Trigonal YFe2Zn from first principles

YFe2Zn was built from YCo2Zn (R3m) by replacing Co by Fe.

Method
The DFT code relaxed the cell in PBEsol, with the DFT code's soft PAW datasets, plane waves to 420 eV, Gaussian smearing of 0.1 eV. A copy was also relaxed with the hybrid HISS, the machine-learned potential PET-OMat-S and r2SCAN.

Computing times, on virtual CPUs of a shared AMD EPYC server
Method | k-points | One run
PBEsol | 12×12×12 | 85 s on 1 CPU
r2SCAN | 12×12×12 | 1.7 min on 1 CPU
HISS | 10×10×10 | 2.5 min on 12 CPUs
PET-OMat-S | n/a | under 1 s on 1 CPU
PBEsol+DMFT (w2dynamics) | 14×14×14 | not given
One run is the wall time to compute the 4-atom cell from scratch, at fixed geometry with those k-points, plus any analysis of its bands, orbitals and charges, which differs between methods. DMFT's k-points and times are for primitive cells, which can have fewer atoms, and one run covers its bands and all the iterations of its loop.

HISS tends to make a metal's bands too wide and its moments too large, so a GGA is often nearer to measurement. HISS is a doubly range-separated hybrid on PBE, with exact exchange only at middle range. The density of states is a broadened average over interpolated bands, and can be 20% or more from the value at the Fermi level itself. Bulk YFe2Zn was computed with parallel spins. At its relaxed geometry under PBEsol, one antiparallel start ends within 15 meV per magnetic atom, so the true order is left open.

Structure
Trigonal, R3m (No. 160, hexagonal axes), with a = 3.941 Å, c = 14.725 Å
Fe 3a (0, 0, 0.2025), 3a (0, 0, 0.5312)
Zn 3a (0, 0, 0.8000)
Y 3a (0, 0, 0.0003)

Properties
Formation energy (eV/atom): PBEsol gives −0.073, PET-OMat-S gives −0.057
Spin moment per atom (μB): PBEsol gives 0.62, HISS gives 1.26, r2SCAN gives 1.01
Volume per atom (Å³): PBEsol gives 16.50, PET-OMat-S gives 17.26
Bulk modulus (GPa): PBEsol gives 104, PET-OMat-S gives 78
Density of states at E_F (states/eV per atom): PBEsol gives 0.75, HISS gives 0.34, r2SCAN gives 0.65
Shear modulus (GPa): PBEsol gives 49, PET-OMat-S gives 38
Debye temperature from elasticity (K): PBEsol gives 353, PET-OMat-S gives 313
Highest phonon at Γ (cm⁻¹): PBEsol gives 319, PET-OMat-S gives 264

It has no band gap in PBEsol, and the states at the Fermi level are mainly Fe d and Y d. It has none in HISS either. Dynamical mean-field theory (PBEsol+DMFT in w2dynamics; U = 6.6 eV and J = 0.82 eV on Fe d) describes the paramagnet at 600 K. Such results depend on U and J. The paramagnet is a metal whose quasiparticles are damped, so its mass enhancement is rough. It has a mass enhancement of 2.2 and unscreened d moments of up to 1.0 μB.

Stability
At 0 K, PBEsol finds no imaginary vibration at the zone centre.